Relaxed structures: Ti2Co3NiSi4

In Ti2Co3NiSi4, a fraction x of the Si atoms was replaced by Ge. Every composition used one cell of 10 atoms with 4 of these sites, and the atoms and the lattice relaxed.

Ti2Co3NiSi4 (C222), relaxed in r2SCAN+rVV10:
{"group": "C222", "cell": {"a": 5.085, "b": 9.675, "c": 5.083}, "sites": [["Co", "2a", 0, 0, 0], ["Co", "2c", 0, 0.5, 0.5], ["Co", "2d", 0, 0, 0.5], ["Ni", "2b", 0, 0.5, 0], ["Si", "8l", 0.2469, 0.1326, 0.2522], ["Ti", "4k", 0.25, 0.25, 0.746]]}

Ti2Co3NiSi3Ge (P1), relaxed in PBEsol:
10
Lattice="2.5545 -4.8878 -0.0032 2.5529 4.8869 0.0004 -0.0028 0.0019 5.1091" pbc="T T T"
Co 2.552 -4.857 0.014
Ni 2.556 0.029 0.018
Si 3.847 -1.281 1.287
Si 1.261 1.325 1.286
Ti 3.829 2.394 1.297
Co 2.553 -4.856 2.535
Co 2.553 0.027 2.534
Ge 1.262 -1.339 3.825
Si 3.84 1.248 3.818
Ti 1.273 2.425 3.808

Ti2Co3NiSi3Ge (P1), relaxed in r2SCAN+rVV10:
10
Lattice="2.5559 -4.8892 -0.0031 2.5546 4.8885 0.0003 -0.0028 0.0018 5.1114" pbc="T T T"
Co 2.552 -4.857 0.014
Ni 2.558 0.031 0.018
Si 3.85 -1.281 1.288
Si 1.261 1.324 1.287
Ti 3.832 2.392 1.297
Co 2.554 -4.857 2.537
Co 2.555 0.028 2.535
Ge 1.262 -1.337 3.826
Si 3.843 1.249 3.819
Ti 1.274 2.422 3.81

Ti2Co3NiSi3Ge (P1), relaxed in HSE06:
10
Lattice="2.5504 -4.8774 -0.004 2.5483 4.8763 0.001 -0.003 0.0027 5.1008" pbc="T T T"
Co 2.546 -4.844 0.013
Ni 2.553 0.032 0.017
Si 3.847 -1.268 1.291
Si 1.252 1.313 1.29
Ti 3.823 2.385 1.293
Co 2.547 -4.843 2.531
Co 2.55 0.031 2.529
Ge 1.254 -1.328 3.814
Si 3.84 1.235 3.805
Ti 1.27 2.414 3.803

Ti2Co3NiSi2Ge2 (C2), relaxed in PBEsol:
{"group": "C2", "cell": {"a": 9.866, "b": 5.139, "c": 5.134, "beta": 90.09}, "sites": [["Co", "2a", 0, 0.9984, 0], ["Co", "2b", 0, 0.5005, 0.5], ["Co", "2b", 0, 0.9997, 0.5], ["Ge", "4c", 0.1396, 0.2475, 0.7495], ["Ni", "2a", 0, 0.5011, 0], ["Si", "4c", 0.126, 0.7528, 0.2527], ["Ti", "4c", 0.2464, 0.7499, 0.7454]]}

Ti2Co3NiSi2Ge2 (C2), relaxed in r2SCAN+rVV10:
{"group": "C2", "cell": {"a": 9.866, "b": 5.145, "c": 5.137, "beta": 90.08}, "sites": [["Co", "2a", 0, 0.9978, 0], ["Co", "2b", 0, 0.501, 0.5], ["Co", "2b", 0, 0.9992, 0.5], ["Ge", "4c", 0.1393, 0.2473, 0.7493], ["Ni", "2a", 0, 0.5017, 0], ["Si", "4c", 0.1261, 0.753, 0.2529], ["Ti", "4c", 0.2463, 0.7499, 0.7454]]}

Ti2Co3NiSi2Ge2 (C2), relaxed in HSE06:
{"group": "C2", "cell": {"a": 9.856, "b": 5.133, "c": 5.126, "beta": 90.13}, "sites": [["Co", "2a", 0, 0.9972, 0], ["Co", "2b", 0, 0.5017, 0.5], ["Co", "2b", 0, 0.9986, 0.5], ["Ge", "4c", 0.1387, 0.2464, 0.7487], ["Ni", "2a", 0, 0.502, 0], ["Si", "4c", 0.1251, 0.7541, 0.2541], ["Ti", "4c", 0.247, 0.7497, 0.7454]]}

Ti2Co3NiSiGe3 (P1), relaxed in PBEsol:
10
Lattice="2.577 -4.9967 -0.0031 2.5788 4.9977 0.0009 -0.0022 0.0021 5.1587" pbc="T T T"
Ge 3.881 -1.3 1.299
Ge 1.282 1.347 1.293
Ti 3.869 2.434 1.313
Co 2.574 -4.956 2.596
Co 2.579 0.031 2.603
Ti 1.285 2.472 3.848
Ge 1.268 -1.377 3.861
Si 3.877 1.296 3.857
Co 2.569 -4.957 5.135
Ni 2.58 0.031 5.134

Ti2Co3NiSiGe3 (P1), relaxed in r2SCAN+rVV10:
10
Lattice="2.5802 -4.9972 -0.0031 2.5814 4.9979 0.0005 -0.0026 0.0019 5.1634" pbc="T T T"
Ge 3.886 -1.3 1.301
Ge 1.283 1.345 1.294
Ti 3.873 2.428 1.315
Co 2.575 -4.954 2.599
Co 2.583 0.033 2.605
Ge 1.268 -1.374 3.864
Si 3.882 1.297 3.859
Ti 1.286 2.466 3.851
Co 2.57 -4.957 5.139
Ni 2.584 0.032 5.138

Ti2Co3NiSiGe3 (P1), relaxed in HSE06:
10
Lattice="2.5749 -4.9939 -0.0038 2.5769 4.9949 0.0022 -0.0016 0.0031 5.1533" pbc="T T T"
Ge 3.889 -1.29 1.304
Ge 1.279 1.34 1.296
Ti 3.867 2.424 1.313
Co 2.57 -4.943 2.594
Co 2.58 0.034 2.601
Si 3.878 1.286 3.847
Ti 1.283 2.459 3.844
Ge 1.257 -1.365 3.852
Co 2.564 -4.945 5.128
Ni 2.58 0.03 5.129

Ti2Co3NiGe4 (C222), relaxed in PBEsol:
{"group": "C222", "cell": {"a": 5.179, "b": 10.113, "c": 5.178}, "sites": [["Co", "2a", 0, 0, 0], ["Co", "2c", 0, 0.5, 0.5], ["Co", "2d", 0, 0, 0.5], ["Ge", "8l", 0.2475, 0.1332, 0.2515], ["Ni", "2b", 0, 0.5, 0], ["Ti", "4k", 0.25, 0.25, 0.7456]]}

Ti2Co3NiGe4 (C222), relaxed in r2SCAN+rVV10:
{"group": "C222", "cell": {"a": 5.187, "b": 10.109, "c": 5.185}, "sites": [["Co", "2a", 0, 0, 0], ["Co", "2c", 0, 0.5, 0.5], ["Co", "2d", 0, 0, 0.5], ["Ge", "8l", 0.2474, 0.1331, 0.2516], ["Ni", "2b", 0, 0.5, 0], ["Ti", "4k", 0.25, 0.25, 0.7455]]}

Ti2Co3NiGe4 (C222), relaxed in HSE06:
{"group": "C222", "cell": {"a": 5.178, "b": 10.109, "c": 5.176}, "sites": [["Co", "2a", 0, 0, 0], ["Co", "2c", 0, 0.5, 0.5], ["Co", "2d", 0, 0, 0.5], ["Ge", "8l", 0.2464, 0.1323, 0.2524], ["Ni", "2b", 0, 0.5, 0], ["Ti", "4k", 0.25, 0.25, 0.7454]]}
